Tetragonal Mn3Fe7Pt2Pd2 from first principles

The starting structure is that of FePd (P4/mmm), with 3/7 of the Pd replaced by Mn and 2/7 of the Pd replaced by Pt in one ordered arrangement.

The geometry is from PBEsol (our DFT code, 420 eV cutoff) under symmetry constraints. Single-point runs followed with r2SCAN (VASP). Values from the machine-learned potential SevenNet-l3i5 follow a separate relaxation.

Computing times, on virtual CPUs of a shared AMD EPYC server
Method | k-points | One run
PBEsol (our DFT code) | 13×13×2 | 3.6 min on 2 CPUs
r2SCAN (VASP) | 13×13×2 | not given
SevenNet-l3i5 | n/a | under 1 s on 1 CPU
One run is the wall time to compute the 14-atom cell from scratch, at fixed geometry with those k-points, plus any analysis of its bands, orbitals and charges, which differs between methods.

The formation energy's elemental references include antiferromagnetic fcc Mn. Bulk Mn3Fe7Pt2Pd2 was computed with parallel spins. At its relaxed geometry under PBEsol, the lower of two antiparallel starts ends about 20 meV per magnetic atom lower, so the moment, gap and stability given are not the ground state's.

Tetragonal, P4mm (No. 99), with a = 2.650 Å, c = 25.125 Å
Mn 1b (1/2, 1/2, 0.0711), 1b (1/2, 1/2, 0.3538), 1b (1/2, 1/2, 0.7896)
Fe 1a (0, 0, 0.0068), 1a (0, 0, 0.1357), 1a (0, 0, 0.2848), 1a (0, 0, 0.4227), 1a (0, 0, 0.5712), 1a (0, 0, 0.7202), 1a (0, 0, 0.8584)
Pd 1b (1/2, 1/2, 0.4962), 1b (1/2, 1/2, 0.9319)
Pt 1b (1/2, 1/2, 0.2112), 1b (1/2, 1/2, 0.6464)

At 0 K, SevenNet-l3i5 finds no imaginary vibration at the zone centre. In PBEsol it is unstable against its elements.

Property | Method and value
Formation energy (eV/atom) | SevenNet-l3i5 gives −0.155
Spin moment per atom (μB) | r2SCAN gives 2.27
Volume per atom (Å³) | SevenNet-l3i5 gives 12.53
Bulk modulus (GPa) | SevenNet-l3i5 gives 223

The hybrid HISS in our DFT code has no result, as its electronic state failed the program's own checks. The hybrid HSE06 in our DFT code has no result, as its electronic state failed the program's own checks.